Relaxed structures: InB3As4

In InB3As4 at 10 GPa, every As atom was replaced by P or Sb. Each began in the structure of InB3As4, and the atoms and the lattice relaxed at 10 GPa within its symmetry.

InB3As4 (R3m), at 10 GPa, relaxed in SCAN+rVV10 (VASP):
{"group": "R3m", "cell": {"a": 3.232, "c": 40.046}, "sites": [["As", "3a", 0, 0, 0.2384], ["As", "3a", 0, 0, 0.5038], ["As", "3a", 0, 0, 0.769], ["As", "3a", 0, 0, 0.973], ["B", "3a", 0, 0, 0.1877], ["B", "3a", 0, 0, 0.453], ["B", "3a", 0, 0, 0.9226], ["In", "3a", 0, 0, 0.7024]]}

InB3As4 (R3m), at 10 GPa, relaxed in r2SCAN+SOC (our DFT code):
{"group": "R3m", "cell": {"a": 3.24, "c": 40.145}, "sites": [["As", "3a", 0, 0, 0.0272], ["As", "3a", 0, 0, 0.2308], ["As", "3a", 0, 0, 0.4962], ["As", "3a", 0, 0, 0.7616], ["B", "3a", 0, 0, 0.0774], ["B", "3a", 0, 0, 0.5469], ["B", "3a", 0, 0, 0.8123], ["In", "3a", 0, 0, 0.2976]]}

InB3P4 (R3m), at 10 GPa, relaxed in r2SCAN (our DFT code):
{"group": "R3m", "cell": {"a": 3.094, "c": 38.631}, "sites": [["B", "3a", 0, 0, 0.0785], ["B", "3a", 0, 0, 0.546], ["B", "3a", 0, 0, 0.8123], ["In", "3a", 0, 0, 0.2965], ["P", "3a", 0, 0, 0.0291], ["P", "3a", 0, 0, 0.2293], ["P", "3a", 0, 0, 0.4959], ["P", "3a", 0, 0, 0.7623]]}

InB3P4 (R3m), at 10 GPa, relaxed in PBEsol (our DFT code):
{"group": "R3m", "cell": {"a": 3.083, "c": 38.144}, "sites": [["B", "3a", 0, 0, 0.1877], ["B", "3a", 0, 0, 0.4534], ["B", "3a", 0, 0, 0.9221], ["In", "3a", 0, 0, 0.7023], ["P", "3a", 0, 0, 0.2382], ["P", "3a", 0, 0, 0.504], ["P", "3a", 0, 0, 0.7701], ["P", "3a", 0, 0, 0.9722]]}

InB3P4 (R3m), at 10 GPa, relaxed in HSE06 (our DFT code):
{"group": "R3m", "cell": {"a": 3.082, "c": 38.705}, "sites": [["B", "3a", 0, 0, 0.0788], ["B", "3a", 0, 0, 0.5458], ["B", "3a", 0, 0, 0.8124], ["In", "3a", 0, 0, 0.2958], ["P", "3a", 0, 0, 0.0295], ["P", "3a", 0, 0, 0.2291], ["P", "3a", 0, 0, 0.4959], ["P", "3a", 0, 0, 0.7626]]}

InB3P4 (R3m), at 10 GPa, relaxed in HSE12 (our DFT code):
{"group": "R3m", "cell": {"a": 3.078, "c": 38.692}, "sites": [["B", "3a", 0, 0, 0.0788], ["B", "3a", 0, 0, 0.5458], ["B", "3a", 0, 0, 0.8124], ["In", "3a", 0, 0, 0.2957], ["P", "3a", 0, 0, 0.0296], ["P", "3a", 0, 0, 0.2291], ["P", "3a", 0, 0, 0.4959], ["P", "3a", 0, 0, 0.7627]]}

InB3P4 (R3m), at 10 GPa, relaxed in LDA (CP2K):
{"group": "R3m", "cell": {"a": 3.063, "c": 37.991}, "sites": [["B", "3a", 0, 0, 0.1877], ["B", "3a", 0, 0, 0.4535], ["B", "3a", 0, 0, 0.9219], ["In", "3a", 0, 0, 0.7026], ["P", "3a", 0, 0, 0.2381], ["P", "3a", 0, 0, 0.5041], ["P", "3a", 0, 0, 0.7702], ["P", "3a", 0, 0, 0.9719]]}

InB3Sb4 (R3m), at 10 GPa, relaxed in r2SCAN (our DFT code):
{"group": "R3m", "cell": {"a": 3.523, "c": 42.951}, "sites": [["B", "3a", 0, 0, 0.0758], ["B", "3a", 0, 0, 0.5481], ["B", "3a", 0, 0, 0.8121], ["In", "3a", 0, 0, 0.2997], ["Sb", "3a", 0, 0, 0.0241], ["Sb", "3a", 0, 0, 0.233], ["Sb", "3a", 0, 0, 0.4967], ["Sb", "3a", 0, 0, 0.7605]]}

InB3Sb4 (R3m), at 10 GPa, relaxed in PBEsol (our DFT code):
{"group": "R3m", "cell": {"a": 3.5, "c": 42.711}, "sites": [["B", "3a", 0, 0, 0.0755], ["B", "3a", 0, 0, 0.5482], ["B", "3a", 0, 0, 0.8119], ["In", "3a", 0, 0, 0.2999], ["Sb", "3a", 0, 0, 0.0238], ["Sb", "3a", 0, 0, 0.2334], ["Sb", "3a", 0, 0, 0.4969], ["Sb", "3a", 0, 0, 0.7604]]}

InB3Sb4 (R3m), at 10 GPa, relaxed in SCAN+rVV10 (VASP):
{"group": "R3m", "cell": {"a": 3.524, "c": 42.712}, "sites": [["B", "3a", 0, 0, 0.0753], ["B", "3a", 0, 0, 0.5487], ["B", "3a", 0, 0, 0.8122], ["In", "3a", 0, 0, 0.2999], ["Sb", "3a", 0, 0, 0.0231], ["Sb", "3a", 0, 0, 0.2337], ["Sb", "3a", 0, 0, 0.4969], ["Sb", "3a", 0, 0, 0.7602]]}

InB3Sb4 (R3m), at 10 GPa, relaxed in r2SCAN+SOC (our DFT code):
{"group": "R3m", "cell": {"a": 3.523, "c": 42.93}, "sites": [["B", "3a", 0, 0, 0.1879], ["B", "3a", 0, 0, 0.4519], ["B", "3a", 0, 0, 0.9242], ["In", "3a", 0, 0, 0.7003], ["Sb", "3a", 0, 0, 0.2396], ["Sb", "3a", 0, 0, 0.5033], ["Sb", "3a", 0, 0, 0.7669], ["Sb", "3a", 0, 0, 0.9759]]}

InB3Sb4 (R3m), at 10 GPa, relaxed in HSE06 (our DFT code):
{"group": "R3m", "cell": {"a": 3.506, "c": 43.142}, "sites": [["B", "3a", 0, 0, 0.1879], ["B", "3a", 0, 0, 0.4524], ["B", "3a", 0, 0, 0.9237], ["In", "3a", 0, 0, 0.7013], ["Sb", "3a", 0, 0, 0.239], ["Sb", "3a", 0, 0, 0.5033], ["Sb", "3a", 0, 0, 0.7675], ["Sb", "3a", 0, 0, 0.9748]]}

InB3Sb4 (R3m), at 10 GPa, relaxed in HSE12 (our DFT code):
{"group": "R3m", "cell": {"a": 3.504, "c": 43.04}, "sites": [["B", "3a", 0, 0, 0.0763], ["B", "3a", 0, 0, 0.5477], ["B", "3a", 0, 0, 0.8122], ["In", "3a", 0, 0, 0.2986], ["Sb", "3a", 0, 0, 0.0252], ["Sb", "3a", 0, 0, 0.2325], ["Sb", "3a", 0, 0, 0.4966], ["Sb", "3a", 0, 0, 0.761]]}

InB3Sb4 (R3m), at 10 GPa, relaxed in LDA (CP2K):
{"group": "R3m", "cell": {"a": 3.49, "c": 42.301}, "sites": [["B", "3a", 0, 0, 0.1879], ["B", "3a", 0, 0, 0.4515], ["B", "3a", 0, 0, 0.9243], ["In", "3a", 0, 0, 0.7001], ["Sb", "3a", 0, 0, 0.2397], ["Sb", "3a", 0, 0, 0.5032], ["Sb", "3a", 0, 0, 0.7668], ["Sb", "3a", 0, 0, 0.9765]]}
